Trigonal LiCr3Fe2O8 from first principles

The starting structure is Materials Project mp-755327.

VASP relaxed the atoms and the lattice in PBE+U, with PBE PAW potentials (Li_sv, O, Cr_pv, Fe_pv), a 520 eV cutoff, Gaussian smearing of 0.05 eV, U = 3.7 eV on Cr d, U = 5.3 eV on Fe d and 5×5×5 k-points along the computed cell's own vectors. r2SCAN was run once at that geometry, with no U, from the same starting spins. Its potential for Cr has the 3p shell in the core. The spins are collinear and spin–orbit coupling is left out, so no moment has an orbital part. An atom's moment is the part within a sphere round it, so the atoms' moments needn't add up to the cell's. In a test, such moments on V to Ni lay typically 0.2 to 0.4 μB from measured ordered moments. In a test, a search of spin orders like the one below ended with antiparallel spins for three in four known antiferromagnets, and with parallel ones for seven in eight ferromagnets.

Computing times, on virtual CPUs of a shared Intel Xeon server
Method | k-points | Work | Runs | Total CPU time
PBE+U (VASP) | 5×5×5 | 1 cell of 14 atoms, relaxed | 6 | 52 min
r2SCAN (VASP) | 5×5×5 | 1 cell of 14 atoms, fixed geometry | 1 | 19 min
A total includes any relaxation, mostly from another method's geometry, and further runs for band edges, spin states, other properties or references, whose cells and meshes can differ.

The PBE+U formation energy is against the pure elements, each relaxed by the same method but with no U on Cr or Fe. It includes the fitted corrections of Wang et al. (2021) that the Materials Project uses: −0.687 eV for each O, −1.999 eV for each Cr and −2.256 eV for each Fe. In a test on known compounds, such values lay typically 0.05 eV per atom from measured enthalpies, and over 0.18 in one case of ten. It doesn't show whether the crystal is stable against other compounds.

The crystal is trigonal (R3m). Its 14-atom cell in extended XYZ format, in Å:
14
Lattice="2.9869 1.7245 4.866 -2.9869 1.7245 4.866 0 -3.449 4.866" pbc="T T T"
Li 0 0 3.64
O -1.36 0.785 7.84
O 1.36 0.785 7.84
O 0 -1.571 7.84
O 0 0 5.657
O 0 0 12.661
O 0 1.621 10.383
O 1.404 -0.811 10.383
O -1.404 -0.811 10.383
Cr 0 1.689 6.706
Cr 1.463 -0.845 6.706
Cr -1.463 -0.845 6.706
Fe 0 0 0.016
Fe 0 0 9.076

Spin moments in μB, in the same order of atoms:
PBE+U: 0.00 0.08 0.08 0.08 −0.05 −0.12 −0.06 −0.06 −0.06 2.93 2.93 2.93 −4.20 4.28
r2SCAN: 0.00 0.14 0.14 0.14 −0.01 −0.12 −0.06 −0.06 −0.06 2.84 2.84 2.84 −3.94 4.10

Property | Method and value
Net spin moment of the 14-atom cell | PBE+U gives 9.00 μB, r2SCAN gives 9.00 μB
Formation energy | PBE+U gives −2.153 eV/atom
Volume | PBE+U gives 10.74 Å³ per atom

In PBE+U the state given has antiparallel spins that don't cancel, and a gap at the computed k-points. Its spins started with sizes of 4 μB on Cr and 5 μB on Fe. The crystal was first relaxed from a start with parallel spins, and two other patterns of signs were then tried at that geometry. The lower lay 69 meV per atom of Cr or Fe below the first state, so it was relaxed in its turn and is the one given. The first had parallel spins, with a net moment of 19.00 μB for this cell. An order that wasn't tried may lie lower. The relaxation kept the symmetry of the atoms and their starting spins. Any distortions of under 0.02 Å were then averaged out.